Relaxed structures: MgZr2Pt2

One point defect at a time was put into MgZr2Pt2: Mg vacancy; Pt vacancy; H interstitial. The perfect cell has 30 atoms. Its lattice was held, and the atoms relaxed.

MgZr2Pt2 (P4/mbm), relaxed in r2SCAN:
{"group": "P4/mbm", "cell": {"a": 7.574, "c": 3.385}, "sites": [["Mg", "2a", 0, 0, 0], ["Pt", "4g", 0.1328, 0.3672, 0], ["Zr", "4h", 0.1675, 0.6675, 0.5]]}

MgZr2Pt2 (P4/mbm), relaxed in PBEsol:
{"group": "P4/mbm", "cell": {"a": 7.537, "c": 3.347}, "sites": [["Mg", "2a", 0, 0, 0], ["Pt", "4g", 0.132, 0.368, 0], ["Zr", "4h", 0.1677, 0.6677, 0.5]]}

A neutral Mg vacancy in MgZr2Pt2 (P4/mbm), 30-atom cell, relaxed in r2SCAN:
{"group": "P4/m", "cell": {"a": 7.574, "c": 10.155}, "sites": [["Mg", "1c", 0.5, 0.5, 0], ["Mg", "2g", 0, 0, 0.3335], ["Mg", "2h", 0.5, 0.5, 0.3353], ["Pt", "4j", 0.1343, 0.3668, 0], ["Pt", "8l", 0.1295, 0.3618, 0.3317], ["Zr", "4k", 0.1726, 0.6628, 0.5], ["Zr", "8l", 0.1735, 0.6568, 0.1665]]}

A neutral Mg vacancy in MgZr2Pt2 (P4/mbm), 30-atom cell, relaxed in PBEsol:
{"group": "P4/m", "cell": {"a": 7.537, "c": 10.04}, "sites": [["Mg", "1c", 0.5, 0.5, 0], ["Mg", "2g", 0, 0, 0.3306], ["Mg", "2h", 0.5, 0.5, 0.3347], ["Pt", "4j", 0.1331, 0.3671, 0], ["Pt", "8l", 0.1289, 0.3629, 0.3319], ["Zr", "4k", 0.1725, 0.6633, 0.5], ["Zr", "8l", 0.1733, 0.6581, 0.1662]]}

A neutral Pt vacancy in MgZr2Pt2 (P4/mbm), 30-atom cell, relaxed in r2SCAN:
{"group": "Amm2", "cell": {"a": 10.155, "b": 10.712, "c": 10.712}, "sites": [["Mg", "4d", 0, 0.2462, 0.2459], ["Mg", "8f", 0.3316, 0.2499, 0.2504], ["Pt", "2a", 0, 0, 0.1189], ["Pt", "4c", 0.3433, 0, 0.1349], ["Pt", "4c", 0.3442, 0, 0.8684], ["Pt", "4d", 0, 0.1343, 0.5009], ["Pt", "8f", 0.3183, 0.1321, 0.5027], ["Zr", "2b", 0.5, 0, 0.3424], ["Zr", "2b", 0.5, 0, 0.6596], ["Zr", "4c", 0.1658, 0, 0.3297], ["Zr", "4c", 0.1668, 0, 0.6755], ["Zr", "4e", 0.5, 0.1765, 0.0017], ["Zr", "8f", 0.1674, 0.1603, 0.9962]]}

A neutral Pt vacancy in MgZr2Pt2 (P4/mbm), 30-atom cell, relaxed in PBEsol:
{"group": "Amm2", "cell": {"a": 10.04, "b": 10.659, "c": 10.659}, "sites": [["Mg", "4d", 0, 0.2464, 0.2457], ["Mg", "8f", 0.3323, 0.2496, 0.2502], ["Pt", "2a", 0, 0, 0.1191], ["Pt", "4c", 0.3459, 0, 0.1342], ["Pt", "4c", 0.3469, 0, 0.8692], ["Pt", "4d", 0, 0.1337, 0.5012], ["Pt", "8f", 0.3136, 0.1316, 0.5031], ["Zr", "2b", 0.5, 0, 0.3454], ["Zr", "2b", 0.5, 0, 0.6578], ["Zr", "4c", 0.1654, 0, 0.6786], ["Zr", "4c", 0.1654, 0, 0.3284], ["Zr", "4e", 0.5, 0.1796, 0.0018], ["Zr", "8f", 0.1671, 0.1586, 0.9946]]}

A neutral H interstitial in MgZr2Pt2 (P4/mbm), 30-atom cell, relaxed in r2SCAN:
31
Lattice="7.5744 0 0 0 7.5744 0 0 0 10.1553" pbc="T T T"
Mg 7.56 0.028 0.024
Pt 1.023 2.784 0.042
Pt 2.809 6.536 0.036
Pt 4.805 1.013 0.08
Zr 2.52 1.206 1.693
Zr 6.21 2.732 1.693
H 4.599 4.073 1.693
Zr 1.155 5.098 1.693
Zr 5.098 6.144 1.693
Pt 4.805 1.013 3.306
Pt 1.023 2.784 3.343
Pt 2.809 6.536 3.349
Mg 7.56 0.028 3.361
Mg 3.772 3.78 3.458
Pt 6.628 4.824 3.591
Zr 2.535 1.265 5.057
Zr 6.35 2.476 5.075
Zr 1.334 5.044 5.085
Zr 5.043 6.367 5.094
Pt 4.797 1.031 6.77
Pt 1.044 2.77 6.77
Mg 3.844 3.787 6.77
Pt 6.599 4.794 6.77
Pt 2.793 6.592 6.77
Mg 0.028 7.56 6.77
Zr 5.043 6.367 8.446
Zr 2.535 1.265 8.484
Zr 6.35 2.476 8.465
Zr 1.334 5.044 8.456
Pt 6.628 4.824 9.949
Mg 3.772 3.78 10.082

A neutral H interstitial in MgZr2Pt2 (P4/mbm), 30-atom cell, relaxed in PBEsol:
31
Lattice="7.5371 0 0 0 7.5371 0 0 0 10.0402" pbc="T T T"
Mg 7.526 0.024 0.02
Pt 1.006 2.776 0.027
Pt 2.798 6.513 0.047
Pt 4.775 0.997 0.085
Zr 2.5 1.219 1.673
Zr 6.19 2.712 1.673
H 4.628 4.07 1.673
Zr 1.154 5.065 1.673
Zr 5.084 6.117 1.673
Mg 7.526 0.024 3.326
Pt 4.775 0.997 3.261
Pt 1.006 2.776 3.32
Pt 2.798 6.513 3.3
Mg 3.748 3.76 3.416
Pt 6.598 4.793 3.557
Zr 2.521 1.258 4.999
Zr 6.309 2.459 5.018
Zr 1.331 5.023 5.028
Zr 5.016 6.334 5.035
Pt 4.764 1.019 6.693
Pt 1.029 2.761 6.693
Mg 3.821 3.769 6.693
Pt 6.571 4.763 6.693
Pt 2.784 6.566 6.693
Mg 0.024 7.522 6.693
Zr 2.521 1.258 8.388
Zr 6.309 2.459 8.369
Zr 1.331 5.023 8.359
Zr 5.016 6.334 8.352
Pt 6.598 4.793 9.83
Mg 3.748 3.76 9.971
